Relaxed structures: TiNbGe2

In TiNbGe2, every Nb atom was replaced by V or Ta. Each began in the structure of TiNbGe2, and the atoms and the lattice relaxed within its symmetry.

TiVGe2 (Cmmm), unstable to distortion according to a learned potential, relaxed in PBEsol (VASP):
{"group": "Cmmm", "cell": {"a": 3.509, "b": 4.518, "c": 7.445}, "sites": [["Ge", "4l", 0, 0.5, 0.2574], ["Ti", "2a", 0, 0, 0], ["V", "2d", 0, 0, 0.5]]}

TiVGe2 (Cmmm), held on the lattice of TiNbGe2, relaxed in PBEsol (VASP):
{"group": "Cmmm", "cell": {"a": 3.601, "b": 4.696, "c": 7.589}, "sites": [["Ge", "4l", 0, 0.5, 0.2579], ["Ti", "2a", 0, 0, 0], ["V", "2d", 0, 0, 0.5]]}
